Relaxed structures: MgCd3Hg2Te6

One point defect at a time was put into MgCd3Hg2Te6: Cd vacancy (site 1 of 3); Te-on-Cd antisite (site 3 of 3); Te vacancy (next to 4 Hg). The perfect cell has 36 atoms. Its lattice was held, and the atoms relaxed.

MgCd3Hg2Te6 (P3m1), relaxed in PBEsol:
{"group": "P3m1", "cell": {"a": 4.585, "c": 22.516}, "sites": [["Cd", "1b", "1/3", "2/3", 0.001], ["Cd", "1c", "2/3", "1/3", 0.1676], ["Cd", "1c", "2/3", "1/3", 0.4983], ["Hg", "1b", "1/3", "2/3", 0.6658], ["Hg", "1c", "2/3", "1/3", 0.8334], ["Mg", "1b", "1/3", "2/3", 0.334], ["Te", "1b", "1/3", "2/3", 0.2098], ["Te", "1b", "1/3", "2/3", 0.5403], ["Te", "1b", "1/3", "2/3", 0.8759], ["Te", "1c", "2/3", "1/3", 0.0426], ["Te", "1c", "2/3", "1/3", 0.3732], ["Te", "1c", "2/3", "1/3", 0.7082]]}

A neutral Cd vacancy (site 1 of 3) in MgCd3Hg2Te6 (P3m1), 36-atom cell, spin-polarized, relaxed in r2SCAN:
{"group": "P31m", "cell": {"a": 8.015, "c": 22.733}, "sites": [["Cd", "2b", "1/3", "2/3", 0.9938], ["Cd", "3c", 0, 0.3323, 0.8382], ["Cd", "3c", 0, 0.3345, 0.5029], ["Hg", "1a", 0, 0, 0.3348], ["Hg", "2b", "1/3", "2/3", 0.3329], ["Hg", "3c", 0, 0.3172, 0.1621], ["Mg", "1a", 0, 0, 0.6675], ["Mg", "2b", "1/3", "2/3", 0.6688], ["Te", "1a", 0, 0, 0.1108], ["Te", "1a", 0, 0, 0.4603], ["Te", "1a", 0, 0, 0.7907], ["Te", "2b", "1/3", "2/3", 0.1232], ["Te", "2b", "1/3", "2/3", 0.4589], ["Te", "2b", "1/3", "2/3", 0.7925], ["Te", "3c", 0, 0.3126, 0.9615], ["Te", "3c", 0, 0.3319, 0.2896], ["Te", "3c", 0, 0.3342, 0.6281]]}

A neutral Cd vacancy (site 1 of 3) in MgCd3Hg2Te6 (P3m1), 36-atom cell, spin-polarized, relaxed in PBEsol:
{"group": "P31m", "cell": {"a": 7.942, "c": 22.516}, "sites": [["Cd", "2b", "1/3", "2/3", 0.0063], ["Cd", "3c", 0, 0.6649, 0.4977], ["Cd", "3c", 0, 0.6685, 0.1601], ["Hg", "1a", 0, 0, 0.6653], ["Hg", "2b", "1/3", "2/3", 0.6682], ["Hg", "3c", 0, 0.6841, 0.8389], ["Mg", "1a", 0, 0, 0.3323], ["Mg", "2b", "1/3", "2/3", 0.3301], ["Te", "1a", 0, 0, 0.2082], ["Te", "1a", 0, 0, 0.54], ["Te", "1a", 0, 0, 0.8926], ["Te", "2b", "1/3", "2/3", 0.2054], ["Te", "2b", "1/3", "2/3", 0.5421], ["Te", "2b", "1/3", "2/3", 0.8773], ["Te", "3c", 0, 0.6653, 0.3725], ["Te", "3c", 0, 0.6688, 0.7116], ["Te", "3c", 0, 0.6926, 0.0366]]}

A neutral Te-on-Cd antisite (site 3 of 3) in MgCd3Hg2Te6 (P3m1), 36-atom cell, relaxed in r2SCAN:
36
Lattice="6.9409 -4.0074 0 0 -8.0147 0 0 0 -22.7329" pbc="T T T"
Cd 4.697 -5.305 -22.667
Cd 2.313 -1.42 -22.667
Te 6.909 -9.335 -19.921
Te 4.647 -5.315 -19.843
Te 2.297 -1.371 -19.843
Hg 2.3 -6.674 -19.02
Hg 4.64 -10.66 -18.86
Hg 6.922 -6.708 -18.86
Te 2.264 -6.653 -16.148
Te 4.592 -10.664 -16.043
Te 6.901 -6.664 -16.043
Hg 2.274 -9.292 -15.136
Hg 6.925 -9.344 -15.105
Hg 4.555 -5.342 -15.136
Te 2.257 -9.309 -12.292
Te 6.892 -9.325 -12.273
Te 4.561 -5.319 -12.292
Cd 6.884 -6.644 -11.357
Cd 4.566 -2.644 -11.357
Cd 2.26 -6.65 -11.308
Te 2.183 -6.606 -8.477
Te 6.85 -6.62 -8.522
Te 4.529 -2.626 -8.522
Mg 2.225 -9.282 -7.699
Mg 4.521 -5.305 -7.699
Mg 6.787 -9.264 -7.57
Te 4.797 -5.233 -4.889
Te 2.301 -1.542 -4.889
Te 0.082 -5.393 -4.846
Cd 4.726 -10.547 -3.864
Cd 6.867 -6.838 -3.864
Te 3.109 -7.141 -3.452
Te 6.933 -6.642 -1.016
Te 4.589 -2.687 -1.016
Te 2.297 -6.672 -0.645
Cd 6.816 -9.281 -0.045

A neutral Te-on-Cd antisite (site 3 of 3) in MgCd3Hg2Te6 (P3m1), 36-atom cell, relaxed in PBEsol:
36
Lattice="6.8779 -3.9709 0 0 -7.9419 0 0 0 -22.5159" pbc="T T T"
Cd 4.645 -5.248 -22.46
Cd 2.28 -1.403 -22.46
Te 6.853 -9.254 -19.731
Te 4.603 -5.271 -19.662
Te 2.279 -1.355 -19.662
Hg 2.282 -6.615 -18.824
Hg 4.597 -10.569 -18.699
Hg 6.864 -6.643 -18.699
Te 2.25 -6.597 -15.988
Te 6.842 -6.604 -15.902
Te 4.552 -2.628 -15.902
Hg 6.861 -9.258 -14.974
Hg 2.257 -9.219 -14.992
Hg 4.525 -5.291 -14.992
Te 2.239 -9.228 -12.175
Te 6.83 -9.241 -12.166
Te 4.524 -5.271 -12.175
Cd 6.824 -6.589 -11.251
Cd 4.53 -2.619 -11.251
Cd 2.239 -6.59 -11.211
Te 6.768 -6.555 -8.444
Te 2.13 -6.527 -8.411
Te 4.473 -2.588 -8.444
Mg 2.185 -9.18 -7.623
Mg 4.455 -5.249 -7.623
Mg 6.701 -9.166 -7.461
Te 0.158 -5.389 -4.753
Te 4.776 -5.176 -4.827
Te 2.283 -1.552 -4.827
Cd 4.702 -10.432 -3.824
Cd 6.798 -6.802 -3.824
Te 3.105 -7.09 -3.408
Te 6.857 -6.58 -1.009
Te 4.539 -2.653 -1.009
Te 2.269 -6.607 -0.639
Cd 6.745 -9.192 -0.039

A neutral Te vacancy (next to 4 Hg) in MgCd3Hg2Te6 (P3m1), 36-atom cell, relaxed in r2SCAN:
{"group": "P31m", "cell": {"a": 8.015, "c": 22.733}, "sites": [["Cd", "1a", 0, 0, 0.499], ["Cd", "1a", 0, 0, 0.831], ["Cd", "2b", "1/3", "2/3", 0.5029], ["Cd", "2b", "1/3", "2/3", 0.8338], ["Cd", "3c", 0, 0.6715, 0.0017], ["Hg", "1a", 0, 0, 0.2676], ["Hg", "2b", "1/3", "2/3", 0.1288], ["Hg", "3c", 0, 0.5873, 0.3374], ["Mg", "3c", 0, 0.6674, 0.6662], ["Te", "1a", 0, 0, 0.6233], ["Te", "1a", 0, 0, 0.9539], ["Te", "2b", "1/3", "2/3", 0.2777], ["Te", "2b", "1/3", "2/3", 0.6263], ["Te", "2b", "1/3", "2/3", 0.9575], ["Te", "3c", 0, 0.6643, 0.4574], ["Te", "3c", 0, 0.6655, 0.788], ["Te", "3c", 0, 0.6973, 0.1258]]}

A neutral Te vacancy (next to 4 Hg) in MgCd3Hg2Te6 (P3m1), 36-atom cell, relaxed in PBEsol:
{"group": "P31m", "cell": {"a": 7.942, "c": 22.516}, "sites": [["Cd", "1a", 0, 0, 0.1681], ["Cd", "1a", 0, 0, 0.502], ["Cd", "2b", "1/3", "2/3", 0.1647], ["Cd", "2b", "1/3", "2/3", 0.4986], ["Cd", "3c", 0, 0.3283, 0.9969], ["Hg", "1a", 0, 0, 0.7436], ["Hg", "2b", "1/3", "2/3", 0.8677], ["Hg", "3c", 0, 0.4056, 0.6648], ["Mg", "3c", 0, 0.3326, 0.3336], ["Te", "1a", 0, 0, 0.0447], ["Te", "1a", 0, 0, 0.3773], ["Te", "2b", "1/3", "2/3", 0.0404], ["Te", "2b", "1/3", "2/3", 0.3747], ["Te", "2b", "1/3", "2/3", 0.7243], ["Te", "3c", 0, 0.2989, 0.8723], ["Te", "3c", 0, 0.335, 0.2104], ["Te", "3c", 0, 0.3355, 0.5438]]}
